Relaxed structures: HfB2

One point defect at a time was put into HfB2: B vacancy; Hf vacancy; O interstitial. The perfect cell has 24 atoms. Its lattice was held, and the atoms relaxed.

A neutral B vacancy in HfB2 (P6/mmm), 24-atom cell, relaxed in r2SCAN (VASP):
{"group": "P-6m2", "cell": {"a": 6.267, "c": 6.957}, "sites": [["B", "1c", "1/3", "2/3", 0], ["B", "1d", "1/3", "2/3", 0.5], ["B", "1f", "2/3", "1/3", 0.5], ["B", "3j", 0.1653, 0.3306, 0], ["B", "3j", 0.3261, 0.163, 0], ["B", "3k", 0.1661, 0.3322, 0.5], ["B", "3k", 0.333, 0.1665, 0.5], ["Hf", "2g", 0, 0, 0.2459], ["Hf", "6n", 0.0003, 0.5002, 0.2463]]}

A neutral B vacancy in HfB2 (P6/mmm), 24-atom cell, relaxed in PBE (GPAW):
{"group": "P-6m2", "cell": {"a": 6.293, "c": 6.99}, "sites": [["B", "1b", 0, 0, 0.5], ["B", "1e", "2/3", "1/3", 0], ["B", "1f", "2/3", "1/3", 0.5], ["B", "3j", 0.0023, 0.5011, 0], ["B", "3j", 0.1707, 0.3415, 0], ["B", "3k", 0.001, 0.5005, 0.5], ["B", "3k", 0.1668, 0.3336, 0.5], ["Hf", "2h", "1/3", "2/3", 0.2468], ["Hf", "6n", 0.3334, 0.1667, 0.2466]]}

A neutral Hf vacancy in HfB2 (P6/mmm), 24-atom cell, relaxed in r2SCAN (VASP):
{"group": "P6/mmm", "cell": {"a": 6.267, "c": 6.957}, "sites": [["B", "4h", "1/3", "2/3", 0.2527], ["B", "12o", 0.1662, 0.3325, 0.2495], ["Hf", "1b", 0, 0, 0.5], ["Hf", "3f", 0, 0.5, 0], ["Hf", "3g", 0, 0.5, 0.5]]}

A neutral Hf vacancy in HfB2 (P6/mmm), 24-atom cell, relaxed in PBE (GPAW):
{"group": "P6/mmm", "cell": {"a": 6.293, "c": 6.99}, "sites": [["B", "4h", "1/3", "2/3", 0.2523], ["B", "12o", 0.1661, 0.3323, 0.2494], ["Hf", "1b", 0, 0, 0.5], ["Hf", "3f", 0, 0.5, 0], ["Hf", "3g", 0, 0.5, 0.5]]}

A neutral O interstitial in HfB2 (P6/mmm), 24-atom cell, relaxed in r2SCAN (VASP):
{"group": "P3m1", "cell": {"a": 6.267, "c": 6.957}, "sites": [["B", "1a", 0, 0, 0.2314], ["B", "1a", 0, 0, 0.7774], ["B", "1c", "2/3", "1/3", 0.2462], ["B", "1c", "2/3", "1/3", 0.7515], ["B", "3d", 0.0027, 0.5014, 0.7592], ["B", "3d", 0.1653, 0.3307, 0.256], ["B", "3d", 0.175, 0.3499, 0.7787], ["B", "3d", 0.5004, 0.0008, 0.2537], ["Hf", "1b", "1/3", "2/3", 0.0127], ["Hf", "1b", "1/3", "2/3", 0.5076], ["Hf", "3d", 0.3342, 0.1671, 0.0034], ["Hf", "3d", 0.3507, 0.1753, 0.4988], ["O", "1a", 0, 0, 0.5737]]}

A neutral O interstitial in HfB2 (P6/mmm), 24-atom cell, relaxed in PBE (GPAW):
{"group": "P3m1", "cell": {"a": 6.293, "c": 6.99}, "sites": [["B", "1a", 0, 0, 0.2334], ["B", "1a", 0, 0, 0.7797], ["B", "1c", "2/3", "1/3", 0.2457], ["B", "1c", "2/3", "1/3", 0.7516], ["B", "3d", 0.0027, 0.5013, 0.7589], ["B", "3d", 0.1653, 0.3307, 0.2558], ["B", "3d", 0.1752, 0.3504, 0.7781], ["B", "3d", 0.5003, 0.0006, 0.2534], ["Hf", "1b", "1/3", "2/3", 0.0129], ["Hf", "1b", "1/3", "2/3", 0.5071], ["Hf", "3d", 0.3344, 0.1672, 0.0036], ["Hf", "3d", 0.3515, 0.1758, 0.4977], ["O", "1a", 0, 0, 0.5773]]}
